Computed properties of InGaAl2As2Sb2 (Cc)

This crystal was derived from GaAlAsSb (Pmm2; itself made from GaSb by substitution) by replacing 50% of the Ga by In in an ordered pattern, then rearranging the As and Sb atoms into a pattern of space group Cc.

How was it computed?
PBE: plane-wave DFT (VASP), gave the structure
SevenNet-l3i5: machine-learned potential, relaxed for itself

Computing times, on virtual CPUs of a shared server
Method | k-points | One run
PBE (VASP) | 4×4×3 | 4.3 min on 2 CPUs
SevenNet-l3i5 | n/a | under 1 s on 1 CPU
One run is the wall time to compute the 16-atom cell from scratch, at fixed geometry with those k-points, plus any analysis of its bands, orbitals and charges, which differs between methods.

Where are the atoms?
The crystal is monoclinic (Cc). Its primitive cell in fractional coordinates:
a, b, c = 7.433, 7.433, 8.624 Å; α, β, γ = 89.81°, 89.81°, 70.93°
Al 0.4941 0.0169 0.2503
Al 0.979 0.5091 0.7509
Al 0.0091 0.479 0.2509
Al 0.5169 0.9941 0.7503
In 0.991 0.0088 0.0112
In 0.5088 0.491 0.5112
Ga 0.9914 0.0089 0.489
Ga 0.5089 0.4914 0.989
As 0.6319 0.1081 0.4993
As 0.6081 0.1319 0.9993
As 0.6271 0.6326 0.7615
As 0.1326 0.1271 0.2615
Sb 0.1321 0.6085 0.9997
Sb 0.1085 0.6321 0.4997
Sb 0.6304 0.6301 0.2381
Sb 0.1301 0.1304 0.7381

In has 2 As at 2.68 to 2.69 and 2 Sb at 2.81 to 2.83 Å; Ga has 2 As at 2.51 to 2.53 and 2 Sb at 2.65 to 2.67 Å.

What does the calculation predict?
Band gap (eV): PBE gives 0.14
Formation energy (eV/atom): PBE gives −0.239, SevenNet-l3i5 gives −0.253
Volume per atom (Å³): PBE gives 28.15, SevenNet-l3i5 gives 28.23
Bulk modulus (GPa): SevenNet-l3i5 gives 53

The PBE gap is so narrow that the bands may be crossed or inverted.

What is known of its stability?
At 0 K, SevenNet-l3i5 finds no imaginary vibration at the zone centre.